Relaxed structures: NbSiC2

One point defect at a time was put into NbSiC2: Si-on-C antisite (next to 1 Nb and 3 Si); C-on-Si antisite; Si-on-Nb antisite. The perfect cell has 32 atoms. Its lattice was held, and the atoms relaxed.

A neutral Si-on-C antisite (next to 1 Nb and 3 Si) in NbSiC2 (P63mc), 32-atom cell, relaxed in LDA:
{"group": "P3m1", "cell": {"a": 6.326, "c": 11.006}, "sites": [["C", "1b", "1/3", "2/3", 0.2415], ["C", "1c", "2/3", "1/3", 0.0164], ["C", "1c", "2/3", "1/3", 0.5117], ["C", "3d", 0.0004, 0.5002, 0.7324], ["C", "3d", 0.1657, 0.3315, 0.5093], ["C", "3d", 0.1837, 0.3674, 0.0188], ["C", "3d", 0.3324, 0.1662, 0.2362], ["Nb", "1a", 0, 0, 0.9918], ["Nb", "1b", "1/3", "2/3", 0.4318], ["Nb", "3d", 0.3345, 0.1673, 0.4301], ["Nb", "3d", 0.5035, 0.0071, 0.9279], ["Si", "1a", 0, 0, 0.7732], ["Si", "1c", "2/3", "1/3", 0.1875], ["Si", "1c", "2/3", "1/3", 0.6854], ["Si", "3d", 0.1692, 0.3385, 0.1907], ["Si", "3d", 0.181, 0.362, 0.6776]]}

A neutral C-on-Si antisite in NbSiC2 (P63mc), 32-atom cell, relaxed in LDA:
{"group": "P3m1", "cell": {"a": 6.326, "c": 11.006}, "sites": [["C", "1a", 0, 0, 0.012], ["C", "1a", 0, 0, 0.5475], ["C", "1a", 0, 0, 0.6858], ["C", "1b", "1/3", "2/3", 0.7366], ["C", "1c", "2/3", "1/3", 0.2377], ["C", "3d", 0.0012, 0.5006, 0.0139], ["C", "3d", 0.0029, 0.5015, 0.5111], ["C", "3d", 0.1664, 0.3328, 0.2396], ["C", "3d", 0.2992, 0.1496, 0.7343], ["Nb", "1b", "1/3", "2/3", 0.932], ["Nb", "1c", "2/3", "1/3", 0.4315], ["Nb", "3d", 0.1563, 0.3125, 0.438], ["Nb", "3d", 0.3327, 0.1663, 0.9304], ["Si", "1a", 0, 0, 0.1944], ["Si", "3d", 0.0021, 0.501, 0.189], ["Si", "3d", 0.004, 0.502, 0.6872]]}

A neutral Si-on-Nb antisite in NbSiC2 (P63mc), 32-atom cell, relaxed in LDA:
{"group": "P3m1", "cell": {"a": 6.326, "c": 11.006}, "sites": [["C", "1a", 0, 0, 0.7559], ["C", "1b", "1/3", "2/3", 0.2314], ["C", "1c", "2/3", "1/3", 0.0115], ["C", "1c", "2/3", "1/3", 0.5163], ["C", "3d", 0.155, 0.3099, 0.0068], ["C", "3d", 0.1664, 0.3328, 0.5184], ["C", "3d", 0.3324, 0.1662, 0.2369], ["C", "3d", 0.5004, 0.0008, 0.7414], ["Nb", "1b", "1/3", "2/3", 0.4353], ["Nb", "3d", 0.0062, 0.5031, 0.9338], ["Nb", "3d", 0.3331, 0.1666, 0.4338], ["Si", "1a", 0, 0, 0.9355], ["Si", "1c", "2/3", "1/3", 0.1904], ["Si", "1c", "2/3", "1/3", 0.6894], ["Si", "3d", 0.1656, 0.3312, 0.1839], ["Si", "3d", 0.1659, 0.3319, 0.6925]]}
